Trigonal Mg4Au3Ga from first principles

Mg4Au3Ga was built from Mg4Au3In (R-3m) by replacing In by Ga.

Method
We optimised the atoms and lattice with plane-wave r2SCAN in VASP, keeping the symmetry. For comparison we relaxed it with PBEsol (VASP) and the machine-learned potential PET-OMAD-S.

Computing times, on virtual CPUs of a shared Intel Xeon server
Method | k-points | One run
r2SCAN (VASP) | 9×9×9 | 3 min on 2 CPUs
PBEsol (VASP) | 9×9×9 | 2.4 min on 1 CPU
r2SCAN+rVV10 (VASP) | 9×9×9 | 4.6 min on 2 CPUs
mBEEF (VASP) | 9×9×9 | 3.8 min on 2 CPUs
HSE06 (VASP) | 8×8×8 | 22 min on 16 CPUs
PET-OMAD-S | n/a | under 1 s on 1 CPU
One run is the wall time to compute the 8-atom cell from scratch, at fixed geometry with those k-points, plus any analysis of its bands, orbitals and charges, which differs between methods. HSE06 (VASP) takes its exact exchange from every second k-point along each axis.

r2SCAN: This metal's shear constants change too much with the k-mesh or smearing to give. The density of states is a broadened average over interpolated bands, and can be 20% or more from the value at the Fermi level itself.

Structure
The crystal is trigonal, R-3m (No. 166, hexagonal axes), with a = 4.633 Å, c = 22.745 Å. Its sites are Mg 6c (0, 0, 0.1223), 6c (0, 0, 0.3725); Ga 3b (0, 0, 1/2); Au 3a (0, 0, 0), 6c (0, 0, 0.2466).

Properties
Property | Method and value
Formation energy (eV/atom) | r2SCAN gives −0.502, PBEsol gives −0.492, PET-OMAD-S gives −0.487
Volume per atom (Å³) | r2SCAN gives 17.61, PBEsol gives 17.50, PET-OMAD-S gives 17.46
Bulk modulus (GPa) | r2SCAN gives 82, PBEsol gives 81, PET-OMAD-S gives 76
Density of states at E_F (states/eV per atom) | r2SCAN gives 0.27, PBEsol gives 0.29
Highest phonon at Γ (cm⁻¹) | PBEsol gives 253, PET-OMAD-S gives 252

It has no band gap in r2SCAN. It has none in HSE06 either. Local-orbital BLYP in the program SIESTA disagrees on the volume per atom, giving 19.04 Å³.

Stability
At 0 K, PET-OMAD-S finds a vibration that is very soft or unstable.